Relaxed structures from a DFT study of interstitial N in SiC (F-43m); neutral

They can include metastable forms, forms that only their symmetry keeps from distorting, and reference structures, such as a clean host or a free molecule. Many lattices were held, and may come from another functional.

A supercell with the defect (32 C, 1 N and 32 Si atoms, net moment 1 μB), relaxed in r2SCAN:
65
Lattice="0 8.7081 0 -8.7081 0 0 0 0 8.7081" pbc="T T T"
Si -0.079 0.076 0.201
Si -6.454 6.451 0.201
C -3.276 1.09 1.074
C -5.44 3.254 1.074
C -1.092 3.273 1.074
C -3.257 5.438 1.074
C -7.618 1.149 1.167
C -7.623 5.379 1.167
C -5.381 7.62 1.167
C -1.151 7.615 1.167
Si -6.517 0.013 2.204
Si -2.215 0.006 2.199
Si -4.35 2.18 2.166
Si -0.008 2.213 2.199
Si -6.524 4.315 2.199
Si -2.182 4.348 2.166
Si -4.317 6.522 2.199
Si -0.015 6.515 2.204
C -5.424 1.106 3.27
C -1.11 1.108 3.255
C -7.62 3.264 3.264
C -3.266 3.264 3.262
C -5.422 5.42 3.255
C -1.109 5.421 3.27
C -7.62 7.618 3.265
C -3.266 7.618 3.264
Si -4.319 0.005 4.327
Si -0.019 0.017 4.323
Si -6.525 2.211 4.327
Si -0.008 4.316 4.327
Si -6.514 6.511 4.323
Si -2.214 6.522 4.327
Si -2.184 2.182 4.361
Si -4.348 4.346 4.361
C -7.621 1.148 5.363
C -3.259 1.089 5.45
C -5.441 3.271 5.45
C -1.091 3.257 5.45
C -7.619 5.38 5.364
C -3.273 5.439 5.45
C -5.382 7.617 5.363
C -1.151 7.619 5.363
Si -6.485 0.045 6.317
Si -0.047 6.483 6.318
Si -8.695 2.167 6.528
Si -4.362 2.168 6.528
Si -6.546 4.361 6.528
Si -2.17 4.36 6.528
Si -4.363 6.543 6.528
Si -2.169 8.693 6.528
N -7.62 7.618 6.852
C -5.49 1.04 7.596
C -1.065 1.063 7.632
C -7.62 3.264 7.618
C -3.266 3.264 7.615
C -5.467 5.465 7.632
C -1.042 5.488 7.596
C -3.266 7.618 7.618
C -7.62 7.618 8.24
Si -6.548 2.164 8.706
Si -2.177 2.175 8.702
Si -8.692 4.363 8.706
Si -4.355 4.353 8.702
Si -2.167 6.546 8.706
Si -4.366 8.69 8.706

A supercell with the defect (108 C, 1 N and 108 Si atoms, net moment 1 μB), relaxed in r2SCAN:
217
Lattice="0 13.0622 0 -13.0622 0 0 0 0 13.0622" pbc="T T T"
Si -4.353 0.001 0.001
Si -10.905 2.164 0.005
Si -2.174 2.174 0.004
Si 0 4.353 0.001
Si -10.885 6.533 0.001
Si -13.042 8.722 0.005
Si -8.711 8.711 0.004
Si -6.532 10.885 0.001
Si -2.163 10.906 0.005
Si -8.722 13.042 0.005
Si -0.079 0.079 0.215
Si -10.806 10.806 0.215
C -7.629 1.085 1.084
C -3.27 1.09 1.096
C -9.8 3.256 1.084
C -5.446 3.266 1.083
C -1.09 3.27 1.096
C -11.974 5.442 1.088
C -7.619 5.439 1.083
C -3.266 5.446 1.083
C -9.795 7.615 1.096
C -5.439 7.619 1.083
C -1.085 7.629 1.084
C -7.616 9.795 1.096
C -3.257 9.8 1.084
C -5.443 11.974 1.088
C -11.973 1.154 1.186
C -11.974 9.731 1.186
C -9.731 11.974 1.186
C -1.155 11.973 1.186
Si -10.873 0.012 2.219
Si -6.531 0 2.178
Si -2.219 0.007 2.229
Si -8.708 2.177 2.178
Si -4.359 2.183 2.176
Si -0.007 2.22 2.229
Si -10.885 4.354 2.178
Si -6.531 4.355 2.173
Si -2.183 4.359 2.176
Si -8.702 6.526 2.176
Si -4.354 6.531 2.173
Si 0 6.531 2.178
Si -10.878 8.666 2.229
Si -6.526 8.702 2.176
Si -2.177 8.708 2.178
Si -8.666 10.878 2.229
Si -4.354 10.885 2.178
Si -0.012 10.873 2.219
C -9.785 1.1 3.289
C -5.446 1.094 3.263
C -1.102 1.102 3.287
C -11.972 3.293 3.294
C -7.617 3.268 3.262
C -3.272 3.271 3.264
C -9.792 5.439 3.263
C -5.443 5.442 3.261
C -1.094 5.446 3.263
C -11.975 7.592 3.294
C -7.614 7.614 3.264
C -3.268 7.617 3.262
C -9.783 9.783 3.287
C -5.44 9.791 3.263
C -1.101 9.785 3.289
C -11.974 11.974 3.282
C -7.592 11.975 3.294
C -3.293 11.972 3.294
Si -8.694 0.005 4.365
Si -4.369 0.004 4.362
Si -0.006 0.006 4.362
Si -10.881 2.191 4.365
Si -6.529 2.183 4.351
Si -2.189 2.189 4.363
Si -8.702 4.356 4.351
Si -4.357 4.357 4.353
Si -0.003 4.369 4.362
Si -10.882 6.516 4.362
Si -6.528 6.528 4.353
Si -2.183 6.529 4.351
Si -8.696 8.696 4.363
Si -4.356 8.703 4.351
Si -0.004 8.695 4.365
Si -10.879 10.879 4.362
Si -6.516 10.882 4.362
Si -2.191 10.881 4.365
C -11.974 1.096 5.443
C -7.608 1.096 5.444
C -3.279 1.097 5.441
C -9.789 3.277 5.444
C -5.443 3.27 5.442
C -1.097 3.279 5.441
C -11.974 5.442 5.443
C -7.615 5.442 5.442
C -3.27 5.443 5.442
C -9.788 7.606 5.441
C -5.442 7.615 5.442
C -1.097 7.608 5.444
C -11.974 9.789 5.443
C -7.607 9.788 5.441
C -3.278 9.789 5.444
C -9.789 11.973 5.443
C -5.443 11.974 5.443
C -1.096 11.974 5.443
Si -10.879 0.006 6.523
Si -6.517 0.003 6.523
Si -2.191 0.005 6.52
Si -8.697 2.188 6.523
Si -4.358 2.183 6.534
Si -0.005 2.191 6.52
Si -10.882 4.368 6.523
Si -6.529 4.357 6.532
Si -2.183 4.358 6.534
Si -8.702 6.528 6.534
Si -4.356 6.529 6.532
Si -0.003 6.517 6.523
Si -10.88 8.694 6.52
Si -6.527 8.702 6.534
Si -2.188 8.697 6.523
Si -8.694 10.88 6.52
Si -4.368 10.882 6.523
Si -0.006 10.88 6.523
C -9.784 1.101 7.599
C -5.441 1.094 7.622
C -1.102 1.102 7.595
C -11.976 3.292 7.592
C -7.615 3.27 7.622
C -3.27 3.269 7.623
C -9.792 5.444 7.622
C -5.443 5.442 7.623
C -1.094 5.441 7.622
C -11.971 7.593 7.592
C -7.616 7.616 7.623
C -3.271 7.615 7.622
C -9.783 9.783 7.595
C -5.444 9.791 7.622
C -1.101 9.784 7.599
C -11.974 11.974 7.605
C -7.593 11.971 7.592
C -3.292 11.976 7.592
Si -8.667 0.005 8.657
Si -4.355 0.001 8.706
Si -0.015 0.015 8.666
Si -10.88 2.218 8.657
Si -6.528 2.182 8.71
Si -2.179 2.179 8.706
Si -8.703 4.358 8.71
Si -4.355 4.355 8.712
Si -0.001 4.355 8.706
Si -10.884 6.53 8.706
Si -6.53 6.53 8.712
Si -2.182 6.528 8.71
Si -8.706 8.706 8.706
Si -4.357 8.703 8.71
Si -0.005 8.667 8.657
Si -10.87 10.87 8.666
Si -6.53 10.884 8.706
Si -2.218 10.88 8.657
C -11.974 1.152 9.704
C -11.974 9.733 9.704
C -9.733 11.974 9.704
C -1.153 11.973 9.704
C -7.617 1.088 9.79
C -3.259 1.087 9.799
C -9.797 3.268 9.79
C -5.441 3.266 9.801
C -1.087 3.259 9.799
C -11.974 5.442 9.797
C -7.619 5.444 9.801
C -3.266 5.441 9.801
C -9.799 7.626 9.799
C -5.444 7.619 9.801
C -1.088 7.617 9.79
C -7.626 9.798 9.799
C -3.268 9.797 9.79
C -5.443 11.974 9.797
Si -10.839 0.046 10.664
Si -0.046 10.84 10.664
Si -6.533 -0.001 10.884
Si -13.046 2.166 10.879
Si -8.722 2.163 10.878
Si -4.351 2.174 10.886
Si -10.886 4.352 10.884
Si -6.535 4.351 10.886
Si -2.174 4.351 10.886
Si -8.711 6.534 10.886
Si -4.35 6.535 10.886
Si 0.001 6.533 10.884
Si -10.901 8.719 10.879
Si -6.534 8.711 10.886
Si -2.163 8.722 10.878
Si -8.719 10.901 10.879
Si -4.352 10.886 10.884
Si -2.166 13.047 10.879
N -11.974 11.974 11.212
C -9.849 1.036 11.952
C -5.443 1.087 11.973
C -1.062 1.062 11.99
C -11.975 3.261 11.974
C -7.632 3.254 11.971
C -3.261 3.261 11.975
C -9.799 5.442 11.973
C -5.443 5.442 11.973
C -1.087 5.443 11.973
C -11.973 7.624 11.974
C -7.624 7.624 11.975
C -3.254 7.631 11.971
C -9.823 9.823 11.99
C -5.442 9.798 11.973
C -1.036 9.849 11.952
C -7.625 11.973 11.974
C -3.261 11.975 11.974
C -11.974 11.974 12.601
Si -6.536 2.172 13.061
Si -8.713 4.349 13.061
Si -4.353 4.353 13.06
Si -6.532 6.532 13.06
Si -2.172 6.536 13.061
Si -4.349 8.713 13.061

A supercell with the defect (32 C, 1 N and 32 Si atoms, net moment 1 μB), relaxed in HSE06 with r2SCAN's correction to the forces for the k-mesh:
65
Lattice="0 8.6873 0 -8.6873 0 0 0 0 8.6873" pbc="T T T"
Si -6.531 2.162 -0.001
Si -8.67 4.356 -0.001
Si -2.16 6.533 -0.001
Si -4.354 8.672 -0.001
Si -0.078 0.08 0.203
Si -6.436 6.437 0.203
C -3.268 1.088 1.074
C -5.427 3.247 1.074
C -1.09 3.266 1.074
C -3.249 5.426 1.074
C -7.6 1.148 1.168
C -7.605 5.366 1.168
C -5.368 7.603 1.168
C -1.149 7.598 1.168
Si -6.5 0.015 2.2
Si -2.209 0.009 2.196
Si -4.338 2.178 2.162
Si -0.007 2.211 2.196
Si -6.507 4.306 2.196
Si -2.176 4.34 2.162
Si -4.305 6.508 2.196
Si -0.014 6.502 2.2
C -5.411 1.105 3.265
C -1.108 1.106 3.251
C -7.602 3.257 3.259
C -3.259 3.257 3.258
C -5.409 5.407 3.251
C -1.106 5.409 3.265
C -7.602 7.601 3.261
C -3.259 7.601 3.259
Si -4.306 0.009 4.318
Si -0.017 0.019 4.315
Si -6.507 2.209 4.318
Si -0.007 4.308 4.318
Si -6.497 6.499 4.315
Si -2.207 6.509 4.318
Si -2.177 2.179 4.352
Si -4.336 4.338 4.352
C -7.604 1.147 5.353
C -3.252 1.087 5.44
C -1.089 3.25 5.44
C -5.428 3.264 5.44
C -7.601 5.367 5.353
C -3.266 5.426 5.44
C -5.368 7.599 5.353
C -1.149 7.602 5.353
Si -6.467 0.048 6.303
Si -0.046 6.469 6.303
Si -8.673 2.164 6.514
Si -4.35 2.165 6.515
Si -6.528 4.353 6.514
Si -2.163 4.352 6.515
Si -4.351 6.53 6.514
Si -2.163 8.675 6.514
N -7.601 7.601 6.839
C -5.477 1.039 7.581
C -1.063 1.061 7.617
C -7.602 3.257 7.603
C -3.259 3.257 7.6
C -5.454 5.452 7.617
C -1.04 5.475 7.581
C -3.259 7.601 7.603
C -7.602 7.601 8.22
Si -2.171 2.172 8.682
Si -4.343 4.345 8.682

A supercell with the defect (32 C, 1 N and 32 Si atoms, net moment 1 μB), relaxed in PBEsol with r2SCAN's correction to the forces for the k-mesh:
65
Lattice="0 8.7165 0 -8.7165 0 0 0 0 8.7165" pbc="T T T"
Si -6.553 2.171 0.002
Si -2.17 6.554 0.001
Si -0.063 0.068 0.207
Si -6.438 6.445 0.192
C -3.28 1.09 1.075
C -5.445 3.258 1.08
C -1.093 3.278 1.075
C -3.261 5.443 1.08
C -7.622 1.152 1.175
C -7.63 5.388 1.167
C -5.388 7.628 1.171
C -1.152 7.619 1.171
Si -6.521 0.013 2.207
Si -2.219 0.009 2.201
Si -4.351 2.183 2.17
Si -0.009 2.222 2.203
Si -6.528 4.324 2.203
Si -2.182 4.352 2.169
Si -4.324 6.529 2.204
Si -0.012 6.523 2.206
C -5.428 1.106 3.277
C -1.115 1.112 3.259
C -7.629 3.274 3.27
C -3.27 3.267 3.269
C -5.431 5.427 3.266
C -1.109 5.425 3.276
C -7.628 7.625 3.272
C -3.277 7.626 3.27
Si -4.325 0.007 4.34
Si -0.02 0.019 4.324
Si -6.527 2.221 4.327
Si -0.008 4.325 4.339
Si -6.523 6.521 4.336
Si -2.22 6.527 4.325
Si -2.186 2.186 4.367
Si -4.352 4.352 4.366
C -7.631 1.158 5.36
C -7.626 5.391 5.387
C -5.396 7.62 5.39
C -1.162 7.628 5.357
C -3.262 1.09 5.462
C -5.446 3.274 5.458
C -1.094 3.259 5.461
C -3.277 5.444 5.457
Si -6.497 0.061 6.328
Si -0.068 6.493 6.322
Si -8.702 2.169 6.536
Si -4.364 2.173 6.537
Si -6.548 4.362 6.538
Si -2.172 4.365 6.537
Si -4.362 6.548 6.539
Si -2.165 8.702 6.536
N -7.713 7.701 6.861
C -5.499 1.046 7.608
C -1.057 1.056 7.646
C -7.629 3.267 7.629
C -3.265 3.262 7.627
C -5.461 5.456 7.638
C -1.049 5.494 7.607
C -3.27 7.626 7.629
C -7.6 7.615 8.237
Si -2.172 2.174 8.71
Si -8.7 4.372 8.713
Si -4.352 4.352 8.713
Si -4.371 8.701 8.714
